Crystal record: La2AgCuSb4 (P-4m2)

The starting structure is that of LaAgSb2 (P4/nmm), with 1/2 of the Ag replaced by Cu in one ordered arrangement.

The geometry is from PBE (VASP, 500 eV cutoff) under symmetry constraints. Values from the machine-learned potential MACE-MPA-0 follow a separate relaxation.

Computing times, on virtual CPUs of a shared server
Method | k-points | One run
PBE (VASP) | 8×8×3 | 4.2 min on 1 CPU
LAK (VASP) | 8×8×3 | 13 min on 2 CPUs
MACE-MPA-0 | n/a | under 1 s on 1 CPU
One run is the wall time to compute the 8-atom cell from scratch, at fixed geometry with those k-points, plus any analysis of its bands, orbitals and charges, which differs between methods.

The density of states is a broadened average over interpolated bands, and can be 20% or more from the value at the Fermi level itself.

The crystal is tetragonal (P-4m2). Its primitive cell in fractional coordinates:
a, b, c = 4.411, 4.411, 10.736 Å; α, β, γ = 90°, 90°, 90°
Cu 0 0 0
Ag 0.5 0.5 0
Sb 0 0.5 0.8394
Sb 0.5 0 0.1606
Sb 0 0 0.5
Sb 0.5 0.5 0.5
La 0 0.5 0.2552
La 0.5 0 0.7448

At 0 K, MACE-MPA-0 finds a vibration that is very soft or unstable.

Method | Formation energy (eV/atom) | Volume per atom (Å³) | Density of states at E_F (states/eV per atom)
PBE | −0.725 | 26.11 | 0.28
MACE-MPA-0 | −0.731 | 26.20 | n/a

It has no band gap in PBE.